Monoclinic Sb3AlSe2S2Te2 from first principles

Sb3AlSe2S2Te2 was modelled from Sb3GaSe4Te2 (Cm; itself made from Sb2Se2Te by substitution) by replacing 50% of the Se by S in an ordered pattern, then replacing Ga by Al.

Method
We optimised the atoms and lattice with plane-wave r2SCAN+D3(BJ) in our DFT code, keeping the symmetry. We then ran the hybrid HSE06+D3(BJ) (VASP) on the result.

Computing times, on virtual CPUs of a shared AMD EPYC server
Method | k-points | One run
r2SCAN+D3(BJ) (our DFT code) | 6×4×6 | 2.8 min on 1 CPU
r2SCAN+D3(BJ)+SOC (our DFT code) | 6×4×6 | 3.5 min on 4 CPUs
TASK (GPAW) | 6×4×6 | not given
M05-2X (VASP) | 4×2×4 | not given
HSE06+D3(BJ) (VASP) | 4×2×4 | not given
One run is the wall time to compute the 10-atom cell from scratch, at fixed geometry with those k-points, plus any analysis of its bands, orbitals and charges, which differs between methods.

Spin-orbit coupling is left out of the properties listed below, though the crystal holds Sb and Te. The formation energy's elemental references include the S8 molecule.

Structure
data_Sb3AlSe2S2Te2
_symmetry_space_group_name_H-M 'Cm'
_symmetry_Int_Tables_number 8
_cell_length_a 19.777
_cell_length_b 4.002
_cell_length_c 6.991
_cell_angle_alpha 90
_cell_angle_beta 92.42
_cell_angle_gamma 90
loop_
_atom_site_label
_atom_site_fract_x
_atom_site_fract_y
_atom_site_fract_z
Al1 0.387 0 0.7348
S1 0.0171 0 0.039
Se1 0.3551 0 0.0686
Se2 0.4908 0 0.5535
S2 0.8387 0 0.6318
Sb1 0.923 0 0.2747
Sb2 0.5978 0 0.2125
Sb3 0.0993 0 0.7116
Te1 0.1913 0 0.3999
Te2 0.6874 0 0.9027

Properties
Band gap (eV): r2SCAN+D3(BJ) gives 0.86, HSE06+D3(BJ) gives 1.14
Formation energy (eV/atom): r2SCAN+D3(BJ) gives −0.394
Volume per atom (Å³): r2SCAN+D3(BJ) gives 27.64
Harmonic-mean electron mass (m_e): r2SCAN+D3(BJ) gives 0.345

In r2SCAN+D3(BJ) the gap is indirect; the valence edge is mainly S p and Se p. M05-2X typically makes a semiconductor's gap 2.1 eV too wide. The hybrid M05-2X in the program VASP disagrees on the band gap, giving 3.06 eV.

Stability
At 0 K, r2SCAN+D3(BJ) finds no imaginary vibration at the zone centre.